Crystal record: Tb2Ni6Ge5 (I4/mmm)

The starting structure is that of Sr2Cu6P5 (I4/mmm), with Sr replaced by Tb, Cu replaced by Ni, and P replaced by Ge.

Method
VASP relaxed the atoms and the lattice in PBE, with PBE PAW potentials (Ni_pv, Ge_d, Tb_3), a 520 eV cutoff, Gaussian smearing of 0.1 eV and 7×7×7 k-points along the computed cell's own vectors. The spins are collinear and spin–orbit coupling is left out, so no moment has an orbital part. An atom's moment is the part within a sphere round it, so the atoms' moments needn't add up to the cell's.

Computing times, on virtual CPUs of a shared Intel Xeon server
Method | k-points | Work | Runs | Total CPU time
PBE (VASP) | 7×7×7 | 1 cell of 13 atoms, relaxed | 5 | 4.6 h
A total includes any relaxation, mostly from another method's geometry, and further runs for band edges, spin states, other properties or references, whose cells and meshes can differ.

The 4f electrons of Tb are frozen in the core, as in Tb³⁺, so no computed moment includes theirs. By Hund's rules the free ion has 9 μB, from spin and orbit together, and a crystal's field can lower that. The PBE formation energy is against the pure elements, each relaxed by the same method, and has no fitted corrections. In a test on known compounds, such values lay typically 0.05 eV per atom from measured enthalpies, and over 0.18 in one case of ten. It doesn't show whether the crystal is stable against other compounds.

Results
Net spin moment of the 13-atom cell, without the 4f electrons of Tb: PBE gives 0.00 μB
Formation energy: PBE gives −0.554 eV/atom
Volume: PBE gives 15.61 Å³ per atom

In PBE the state given has no atom with a moment of 0.1 μB or more, and no gap or one of under 0.1 eV. Its spins started with sizes of 1.5 μB on Ni. The crystal was first relaxed from a start with parallel spins, and two other patterns of signs were then tried at that geometry. Both ended with much the same moments as the first. An order that wasn't tried may lie lower. The relaxation kept the symmetry of the atoms and their starting spins. Any distortions of under 0.02 Å were then averaged out.

Structure
The crystal is tetragonal (I4/mmm). Its 13-atom cell in fractional coordinates:
a, b, c = 4.017, 4.017, 12.897 Å; α, β, γ = 98.96°, 81.04°, 90°
Ni 0.4479 0.0521 0.1043
Ni 0.9479 0.5521 0.1043
Ni 0.5521 0.9479 0.8957
Ni 0.0521 0.4479 0.8957
Ni 0.75 0.75 0.5
Ni 0.25 0.25 0.5
Ge 0.5 0.5 0
Ge 0.899 0.101 0.202
Ge 0.101 0.899 0.798
Ge 0.7988 0.2012 0.4024
Ge 0.2012 0.7988 0.5976
Tb 0.6513 0.3487 0.6974
Tb 0.3487 0.6513 0.3026

Spin moments in μB, without the 4f electrons of Tb, in the same order of atoms:
PBE: 0.00 0.00 0.00 0.00 0.00 0.00 0.00 0.00 0.00 0.00 0.00 0.00 0.00